Relaxed structures: Pd5Sn

Biaxial strain was applied to Pd5Sn in the (010) plane. Positive strain is tensile. The atoms and the rest of the lattice relaxed, so that the only stress is the imposed one.

Pd5Sn (C2/m), relaxed in HSE12s:
{"group": "C2/m", "cell": {"a": 8.678, "b": 4.034, "c": 5.565, "beta": 106.93}, "sites": [["Pd", "2a", 0, 0, 0], ["Pd", "4i", 0.166, 0.5, 0.8317], ["Pd", "4i", 0.1663, 0.5, 0.3335], ["Sn", "2c", 0, 0, 0.5]]}

Pd5Sn (C2/m), -3% biaxial strain in the (010) plane, relaxed in r2SCAN:
{"group": "C2/m", "cell": {"a": 8.427, "b": 4.207, "c": 5.406, "beta": 106.75}, "sites": [["Pd", "2a", 0, 0, 0], ["Pd", "4i", 0.166, 0.5, 0.8344], ["Pd", "4i", 0.169, 0.5, 0.3321], ["Sn", "2c", 0, 0, 0.5]]}

Pd5Sn (C2/m), -3% biaxial strain in the (010) plane, relaxed in PBEsol:
{"group": "C2/m", "cell": {"a": 8.367, "b": 4.17, "c": 5.37, "beta": 106.74}, "sites": [["Pd", "2a", 0, 0, 0], ["Pd", "4i", 0.1667, 0.5, 0.8355], ["Pd", "4i", 0.1685, 0.5, 0.3318], ["Sn", "2c", 0, 0, 0.5]]}

Pd5Sn (C2/m), -3% biaxial strain in the (010) plane, relaxed in HSE06:
{"group": "C2/m", "cell": {"a": 8.405, "b": 4.212, "c": 5.395, "beta": 106.6}, "sites": [["Pd", "2a", 0, 0, 0], ["Pd", "4i", 0.1652, 0.5, 0.833], ["Pd", "4i", 0.1699, 0.5, 0.333], ["Sn", "2c", 0, 0, 0.5]]}

Pd5Sn (C2/m), -3% biaxial strain in the (010) plane, relaxed in HSE12s:
{"group": "C2/m", "cell": {"a": 8.417, "b": 4.202, "c": 5.398, "beta": 106.92}, "sites": [["Pd", "2a", 0, 0, 0], ["Pd", "4i", 0.1649, 0.5, 0.8319], ["Pd", "4i", 0.1701, 0.5, 0.3331], ["Sn", "2c", 0, 0, 0.5]]}

Pd5Sn (C2/m), -1.5% biaxial strain in the (010) plane, relaxed in r2SCAN:
{"group": "C2/m", "cell": {"a": 8.557, "b": 4.125, "c": 5.489, "beta": 106.75}, "sites": [["Pd", "2a", 0, 0, 0], ["Pd", "4i", 0.1666, 0.5, 0.8346], ["Pd", "4i", 0.1676, 0.5, 0.3321], ["Sn", "2c", 0, 0, 0.5]]}

Pd5Sn (C2/m), -1.5% biaxial strain in the (010) plane, relaxed in PBEsol:
{"group": "C2/m", "cell": {"a": 8.496, "b": 4.091, "c": 5.453, "beta": 106.74}, "sites": [["Pd", "2a", 0, 0, 0], ["Pd", "4i", 0.1672, 0.5, 0.3316], ["Pd", "4i", 0.1673, 0.5, 0.8358], ["Sn", "2c", 0, 0, 0.5]]}

Pd5Sn (C2/m), -1.5% biaxial strain in the (010) plane, relaxed in HSE06:
{"group": "C2/m", "cell": {"a": 8.535, "b": 4.132, "c": 5.478, "beta": 106.6}, "sites": [["Pd", "2a", 0, 0, 0], ["Pd", "4i", 0.1658, 0.5, 0.8331], ["Pd", "4i", 0.1683, 0.5, 0.3332], ["Sn", "2c", 0, 0, 0.5]]}

Pd5Sn (C2/m), -1.5% biaxial strain in the (010) plane, relaxed in HSE12s:
{"group": "C2/m", "cell": {"a": 8.547, "b": 4.121, "c": 5.481, "beta": 106.92}, "sites": [["Pd", "2a", 0, 0, 0], ["Pd", "4i", 0.1654, 0.5, 0.8319], ["Pd", "4i", 0.1685, 0.5, 0.3333], ["Sn", "2c", 0, 0, 0.5]]}

Pd5Sn (C2/m), +1.5% biaxial strain in the (010) plane, relaxed in r2SCAN:
{"group": "C2/m", "cell": {"a": 8.818, "b": 3.954, "c": 5.657, "beta": 106.75}, "sites": [["Pd", "2a", 0, 0, 0], ["Pd", "4i", 0.164, 0.5, 0.3322], ["Pd", "4i", 0.1679, 0.5, 0.8343], ["Sn", "2c", 0, 0, 0.5]]}

Pd5Sn (C2/m), +1.5% biaxial strain in the (010) plane, relaxed in PBEsol:
{"group": "C2/m", "cell": {"a": 8.755, "b": 3.922, "c": 5.619, "beta": 106.74}, "sites": [["Pd", "2a", 0, 0, 0], ["Pd", "4i", 0.1641, 0.5, 0.3314], ["Pd", "4i", 0.1685, 0.5, 0.8355], ["Sn", "2c", 0, 0, 0.5]]}

Pd5Sn (C2/m), +1.5% biaxial strain in the (010) plane, relaxed in HSE06:
{"group": "C2/m", "cell": {"a": 8.795, "b": 3.958, "c": 5.645, "beta": 106.6}, "sites": [["Pd", "2a", 0, 0, 0], ["Pd", "4i", 0.1638, 0.5, 0.3333], ["Pd", "4i", 0.1672, 0.5, 0.8325], ["Sn", "2c", 0, 0, 0.5]]}

Pd5Sn (C2/m), +1.5% biaxial strain in the (010) plane, relaxed in HSE12s:
{"group": "C2/m", "cell": {"a": 8.808, "b": 3.942, "c": 5.648, "beta": 106.92}, "sites": [["Pd", "2a", 0, 0, 0], ["Pd", "4i", 0.1637, 0.5, 0.3336], ["Pd", "4i", 0.1668, 0.5, 0.8312], ["Sn", "2c", 0, 0, 0.5]]}

Pd5Sn (C2/m), +3% biaxial strain in the (010) plane, relaxed in r2SCAN:
{"group": "C2/m", "cell": {"a": 8.948, "b": 3.864, "c": 5.74, "beta": 106.75}, "sites": [["Pd", "2a", 0, 0, 0], ["Pd", "4i", 0.1621, 0.5, 0.3322], ["Pd", "4i", 0.1683, 0.5, 0.8337], ["Sn", "2c", 0, 0, 0.5]]}

Pd5Sn (C2/m), +3% biaxial strain in the (010) plane, relaxed in PBEsol:
{"group": "C2/m", "cell": {"a": 8.885, "b": 3.834, "c": 5.702, "beta": 106.74}, "sites": [["Pd", "2a", 0, 0, 0], ["Pd", "4i", 0.1625, 0.5, 0.3312], ["Pd", "4i", 0.1688, 0.5, 0.8349], ["Sn", "2c", 0, 0, 0.5]]}

Pd5Sn (C2/m), +3% biaxial strain in the (010) plane, relaxed in HSE06:
{"group": "C2/m", "cell": {"a": 8.925, "b": 3.868, "c": 5.729, "beta": 106.6}, "sites": [["Pd", "2a", 0, 0, 0], ["Pd", "4i", 0.1615, 0.5, 0.3336], ["Pd", "4i", 0.1678, 0.5, 0.8319], ["Sn", "2c", 0, 0, 0.5]]}

Pd5Sn (C2/m), +3% biaxial strain in the (010) plane, relaxed in HSE12s:
{"group": "C2/m", "cell": {"a": 8.938, "b": 3.852, "c": 5.732, "beta": 106.92}, "sites": [["Pd", "2a", 0, 0, 0], ["Pd", "4i", 0.1614, 0.5, 0.3342], ["Pd", "4i", 0.1673, 0.5, 0.8306], ["Sn", "2c", 0, 0, 0.5]]}

Pd5Sn (C2/m), +3% biaxial strain in the (010) plane, other dimensions held, relaxed in r2SCAN:
{"group": "C2/m", "cell": {"a": 8.948, "b": 4.04, "c": 5.74, "beta": 106.75}, "sites": [["Pd", "2a", 0, 0, 0], ["Pd", "4i", 0.164, 0.5, 0.3325], ["Pd", "4i", 0.1675, 0.5, 0.834], ["Sn", "2c", 0, 0, 0.5]]}

Pd5Sn (C2/m), +3% biaxial strain in the (010) plane, other dimensions held, relaxed in PBEsol:
{"group": "C2/m", "cell": {"a": 8.885, "b": 4.008, "c": 5.702, "beta": 106.74}, "sites": [["Pd", "2a", 0, 0, 0], ["Pd", "4i", 0.1641, 0.5, 0.3314], ["Pd", "4i", 0.1683, 0.5, 0.8356], ["Sn", "2c", 0, 0, 0.5]]}

Pd5Sn (C2/m), +3% biaxial strain in the (010) plane, other dimensions held, relaxed in HSE06:
{"group": "C2/m", "cell": {"a": 8.925, "b": 4.048, "c": 5.729, "beta": 106.6}, "sites": [["Pd", "2a", 0, 0, 0], ["Pd", "4i", 0.164, 0.5, 0.3338], ["Pd", "4i", 0.1665, 0.5, 0.8315], ["Sn", "2c", 0, 0, 0.5]]}

Pd5Sn (C2/m), +3% biaxial strain in the (010) plane, other dimensions held, relaxed in HSE12s:
{"group": "C2/m", "cell": {"a": 8.938, "b": 4.034, "c": 5.732, "beta": 106.92}, "sites": [["Pd", "2a", 0, 0, 0], ["Pd", "4i", 0.1639, 0.5, 0.3342], ["Pd", "4i", 0.1659, 0.5, 0.8297], ["Sn", "2c", 0, 0, 0.5]]}
